Relaxed structures: Sc8Ge3BiTe4

In Sc8Ge3BiTe4, one Ge atom in 6 was replaced by Al or Si. All runs used one cell of 32 atoms, in which the atoms and the lattice relaxed.

Sc8Ge3BiTe4 (R-3m), relaxed in r2SCAN:
{"group": "R-3m", "cell": {"a": 8.142, "c": 20.199}, "sites": [["Bi", "3b", 0, 0, 0.5], ["Ge", "9d", 0, 0.5, 0.5], ["Sc", "6c", 0, 0, 0.2391], ["Sc", "18h", 0.0165, 0.5083, 0.7591], ["Te", "3a", 0, 0, 0], ["Te", "9e", 0, 0.5, 0]]}

Sc8Ge3BiTe4 (R-3m), relaxed in PBEsol:
{"group": "R-3m", "cell": {"a": 8.038, "c": 19.91}, "sites": [["Bi", "3b", 0, 0, 0.5], ["Ge", "9d", 0, 0.5, 0.5], ["Sc", "6c", 0, 0, 0.2397], ["Sc", "18h", 0.0161, 0.508, 0.7582], ["Te", "3a", 0, 0, 0], ["Te", "9e", 0, 0.5, 0]]}

Sc8Ge3BiTe4 (R-3m), relaxed in HSE06:
{"group": "R-3m", "cell": {"a": 8.125, "c": 20.14}, "sites": [["Bi", "3b", 0, 0, 0.5], ["Ge", "9d", 0, 0.5, 0.5], ["Sc", "6c", 0, 0, 0.239], ["Sc", "18h", 0.0163, 0.5082, 0.7592], ["Te", "3a", 0, 0, 0], ["Te", "9e", 0, 0.5, 0]]}

Sc8Ge3BiTe4 (R-3m), relaxed in HISS:
{"group": "R-3m", "cell": {"a": 8.124, "c": 20.14}, "sites": [["Bi", "3b", 0, 0, 0.5], ["Ge", "9d", 0, 0.5, 0.5], ["Sc", "6c", 0, 0, 0.2386], ["Sc", "18h", 0.0165, 0.5083, 0.7596], ["Te", "3a", 0, 0, 0], ["Te", "9e", 0, 0.5, 0]]}

Al substituting for Ge in Sc8Ge3BiTe4 (R-3m), 1 in 6, relaxed in r2SCAN:
{"group": "C2/m", "cell": {"a": 14.125, "b": 8.141, "c": 14.313, "beta": 109.15}, "sites": [["Al", "2a", 0, 0, 0], ["Bi", "2b", 0, 0.5, 0], ["Bi", "2c", 0, 0, 0.5], ["Ge", "2d", 0, 0.5, 0.5], ["Ge", "4e", 0.25, 0.25, 0], ["Ge", "4f", 0.25, 0.25, 0.5], ["Sc", "4i", 0.1297, 0.5, 0.3914], ["Sc", "4i", 0.1324, 0, 0.8881], ["Sc", "4i", 0.138, 0, 0.3891], ["Sc", "4i", 0.1389, 0.5, 0.8901], ["Sc", "8j", 0.124, 0.2632, 0.6112], ["Sc", "8j", 0.1276, 0.2434, 0.1154], ["Te", "4i", 0.2491, 0, 0.7478], ["Te", "4i", 0.2495, 0.5, 0.7493], ["Te", "8j", 0.0001, 0.2504, 0.2507]]}

Al substituting for Ge in Sc8Ge3BiTe4 (R-3m), 1 in 6, relaxed in PBEsol:
{"group": "C2/m", "cell": {"a": 13.923, "b": 8.024, "c": 14.128, "beta": 109.12}, "sites": [["Al", "2a", 0, 0, 0], ["Bi", "2b", 0, 0.5, 0], ["Bi", "2c", 0, 0, 0.5], ["Ge", "2d", 0, 0.5, 0.5], ["Ge", "4e", 0.25, 0.25, 0], ["Ge", "4f", 0.25, 0.25, 0.5], ["Sc", "4i", 0.1293, 0.5, 0.3908], ["Sc", "4i", 0.1328, 0, 0.8861], ["Sc", "4i", 0.1375, 0, 0.3879], ["Sc", "4i", 0.1381, 0.5, 0.8882], ["Sc", "8j", 0.1243, 0.2633, 0.6123], ["Sc", "8j", 0.129, 0.2454, 0.1179], ["Te", "4i", 0.2487, 0, 0.7469], ["Te", "4i", 0.2497, 0.5, 0.7494], ["Te", "8j", 0.0001, 0.2501, 0.2504]]}

Al substituting for Ge in Sc8Ge3BiTe4 (R-3m), 1 in 6, relaxed in HSE06:
{"group": "C2/m", "cell": {"a": 14.096, "b": 8.126, "c": 14.271, "beta": 109.17}, "sites": [["Al", "2a", 0, 0, 0], ["Bi", "2b", 0, 0.5, 0], ["Bi", "2c", 0, 0, 0.5], ["Ge", "2d", 0, 0.5, 0.5], ["Ge", "4e", 0.25, 0.25, 0], ["Ge", "4f", 0.25, 0.25, 0.5], ["Sc", "4i", 0.1297, 0.5, 0.3914], ["Sc", "4i", 0.1321, 0, 0.8887], ["Sc", "4i", 0.1379, 0, 0.3891], ["Sc", "4i", 0.139, 0.5, 0.8904], ["Sc", "8j", 0.124, 0.263, 0.6112], ["Sc", "8j", 0.1271, 0.2427, 0.1148], ["Te", "4i", 0.2492, 0, 0.7482], ["Te", "4i", 0.2494, 0.5, 0.7493], ["Te", "8j", 0.0001, 0.2505, 0.2508]]}

Si substituting for Ge in Sc8Ge3BiTe4 (R-3m), 1 in 6, relaxed in r2SCAN:
{"group": "C2/m", "cell": {"a": 14.094, "b": 8.139, "c": 14.263, "beta": 109.24}, "sites": [["Bi", "2b", 0, 0.5, 0], ["Bi", "2c", 0, 0, 0.5], ["Ge", "2a", 0, 0, 0], ["Ge", "4e", 0.25, 0.25, 0], ["Ge", "4f", 0.25, 0.25, 0.5], ["Sc", "4i", 0.13, 0.5, 0.3917], ["Sc", "4i", 0.1305, 0, 0.8912], ["Sc", "4i", 0.1378, 0.5, 0.8886], ["Sc", "4i", 0.1379, 0, 0.3888], ["Sc", "8j", 0.124, 0.2634, 0.6109], ["Sc", "8j", 0.1247, 0.2378, 0.1115], ["Si", "2d", 0, 0.5, 0.5], ["Te", "4i", 0.2499, 0, 0.7497], ["Te", "4i", 0.25, 0.5, 0.75], ["Te", "8j", 0, 0.25, 0.25]]}

Si substituting for Ge in Sc8Ge3BiTe4 (R-3m), 1 in 6, relaxed in PBEsol:
{"group": "C2/m", "cell": {"a": 13.911, "b": 8.034, "c": 14.06, "beta": 109.27}, "sites": [["Bi", "2b", 0, 0.5, 0], ["Bi", "2c", 0, 0, 0.5], ["Ge", "2a", 0, 0, 0], ["Ge", "4e", 0.25, 0.25, 0], ["Ge", "4f", 0.25, 0.25, 0.5], ["Sc", "4i", 0.1295, 0.5, 0.3907], ["Sc", "4i", 0.1302, 0, 0.8902], ["Sc", "4i", 0.1371, 0.5, 0.8872], ["Sc", "4i", 0.1372, 0, 0.3874], ["Sc", "8j", 0.1243, 0.2632, 0.6123], ["Sc", "8j", 0.1251, 0.2381, 0.1129], ["Si", "2d", 0, 0.5, 0.5], ["Te", "4i", 0.2498, 0, 0.7495], ["Te", "4i", 0.25, 0.5, 0.75], ["Te", "8j", 0, 0.25, 0.25]]}

Si substituting for Ge in Sc8Ge3BiTe4 (R-3m), 1 in 6, relaxed in HSE06:
{"group": "C2/m", "cell": {"a": 14.062, "b": 8.121, "c": 14.221, "beta": 109.25}, "sites": [["Bi", "2b", 0, 0.5, 0], ["Bi", "2c", 0, 0, 0.5], ["Ge", "2d", 0, 0.5, 0.5], ["Ge", "4e", 0.25, 0.25, 0], ["Ge", "4f", 0.25, 0.25, 0.5], ["Sc", "4i", 0.1299, 0, 0.8919], ["Sc", "4i", 0.1306, 0.5, 0.3913], ["Sc", "4i", 0.1377, 0, 0.3886], ["Sc", "4i", 0.1379, 0.5, 0.8889], ["Sc", "8j", 0.1238, 0.2365, 0.1107], ["Sc", "8j", 0.1246, 0.262, 0.6115], ["Si", "2a", 0, 0, 0], ["Te", "4i", 0.2498, 0.5, 0.2496], ["Te", "4i", 0.25, 0, 0.25], ["Te", "8j", 0, 0.25, 0.75]]}

Si substituting for Ge in Sc8Ge3BiTe4 (R-3m), 1 in 6, relaxed in HISS:
{"group": "C2/m", "cell": {"a": 14.06, "b": 8.12, "c": 14.221, "beta": 109.25}, "sites": [["Bi", "2b", 0, 0.5, 0], ["Bi", "2c", 0, 0, 0.5], ["Ge", "2a", 0, 0, 0], ["Ge", "4e", 0.25, 0.25, 0], ["Ge", "4f", 0.25, 0.25, 0.5], ["Sc", "4i", 0.1302, 0.5, 0.3924], ["Sc", "4i", 0.1307, 0, 0.8919], ["Sc", "4i", 0.138, 0.5, 0.8893], ["Sc", "4i", 0.1382, 0, 0.3896], ["Sc", "8j", 0.1237, 0.2635, 0.6102], ["Sc", "8j", 0.1245, 0.2378, 0.1109], ["Si", "2d", 0, 0.5, 0.5], ["Te", "4i", 0.2499, 0, 0.7497], ["Te", "4i", 0.25, 0.5, 0.75], ["Te", "8j", 0, 0.25, 0.25]]}
